Computed properties of ScAgSe2 (C2/m)

This crystal was modelled from YAgS2 (P3m1) by replacing Y by Sc, then replacing S by Se, then relaxing it anew from a structure of space group C2/m.

HSE06: hybrid DFT (our DFT code), gave the structure
G0W0@r2SCAN: many-body GW (VASP), at the HSE06 geometry
r2SCAN: meta-GGA DFT (our DFT code), relaxed for itself

Computing times, on virtual CPUs of a shared AMD EPYC server
Method | k-points | One run
HSE06 (our DFT code) | 6×4×6 | 89 s on 4 CPUs
HSE06 (VASP) | 4×3×4 | not given
r2SCAN (our DFT code) | 6×4×6 | 71 s on 1 CPU
rSCAN (GPAW) | 6×4×6 | not given
mTASK (VASP) | 6×4×6 | not given
sX-LDA (VASP) | 4×2×4 | not given
G0W0@r2SCAN (VASP) | 4×2×4 | not given
evGW@r2SCAN (VASP) | 3×2×3 | not given
One run is the wall time to compute the 8-atom cell from scratch, at fixed geometry with those k-points, plus any analysis of its bands, orbitals and charges, which differs between methods. Semilocal runs correct the energies, forces and stresses of HSE06 (VASP) for a coarse k-mesh, and a single run's time leaves them out.

The G0W0@r2SCAN gap is rough, as its basis and k-mesh aren't fully converged.

The crystal is monoclinic (C2/m). Its primitive cell in JSON:
{"lattice_angstrom": [[0.0, 3.9717, 0.0], [-3.0574, 0.0, 6.0922], [7.754, -1.9859, 0.2706]], "species": ["Se", "Se", "Se", "Se", "Sc", "Sc", "Ag", "Ag"], "fractional": [[0.1454, 0.9799, 0.2908], [0.8546, 0.0201, 0.7092], [0.355, 0.5089, 0.7101], [0.645, 0.4911, 0.2899], [0.2544, 0.7503, 0.5088], [0.7456, 0.2497, 0.4912], [0.0367, 0.2403, 0.0734], [0.9633, 0.7597, 0.9266]]}

Property | Method and value
Band gap (eV) | HSE06 gives 2.04, G0W0@r2SCAN gives 2.37, r2SCAN gives 1.41
Formation energy (eV/atom) | HSE06 gives −1.293, r2SCAN gives −1.272
Volume per atom (Å³) | HSE06 gives 23.86, r2SCAN gives 23.70
Harmonic-mean electron mass (m_e) | r2SCAN gives 0.839

In HSE06 the gap is direct; the valence edge is mainly Se p; the conduction edge is mainly Sc d. evGW@r2SCAN tends to overestimate gaps. The self-consistent evGW@r2SCAN in the program VASP gives a band gap of 2.87 eV.

At 0 K, PBEsol in our DFT code finds no imaginary vibration at the zone centre, though the machine-learned potential SevenNet-l3i5+D3(BJ) finds almost no stiffness against one strain.